Computed properties of Hf7Nb2 (P-6m2)

Hf7Nb2 was built from Ti7Nb2 (P-6m2; itself made from Ti by substitution) by replacing Ti by Hf.

How was it computed?
We optimised the atoms and lattice with plane-wave PBE in GPAW, keeping the symmetry. For comparison we relaxed it with the machine-learned potential PET-MAD-S 1.6.

Computing times, on virtual CPUs of a shared server
Method | k-points | One run
PBE (GPAW) | 8×8×4 | 2.3 min on 4 CPUs
r2SCAN (VASP) | 8×8×4 | not given
PET-MAD-S 1.6 | n/a | under 1 s on 1 CPU
One run is the wall time to compute the 9-atom cell from scratch, at fixed geometry with those k-points, plus any analysis of its bands, orbitals and charges, which differs between methods.

The density of states is a broadened average over interpolated bands, and can be 20% or more from the value at the Fermi level itself.

What does the calculation predict?
Property | Method and value
Formation energy (eV/atom) | PBE gives 0.081, PET-MAD-S 1.6 gives 0.065
Volume per atom (Å³) | PBE gives 21.50, PET-MAD-S 1.6 gives 21.11
Bulk modulus (GPa) | PET-MAD-S 1.6 gives 104
Density of states at E_F (states/eV per atom) | PBE gives 1.01

It has no band gap in PBE, and the states at the Fermi level are mainly Hf d and Nb d.

What is known of its stability?
At 0 K, PET-MAD-S 1.6 finds no imaginary vibration in a supercell of 36 atoms. In PBE it is unstable against its elements.

Where are the atoms?
The crystal is hexagonal (P-6m2). Its primitive cell in POSCAR format:
Hf7Nb2
1.0
0 2.4721 -4.2818
0 2.4721 4.2818
9.1397 0 0
Hf Nb
7 2
Direct
0.6667 0.3333 0.6671
0.3333 0.6667 0.8342
0.6667 0.3333 0
0.3333 0.6667 0.1658
0.6667 0.3333 0.3329
0 0 0.5
0.3333 0.6667 0.5
0 0 0.839
0 0 0.161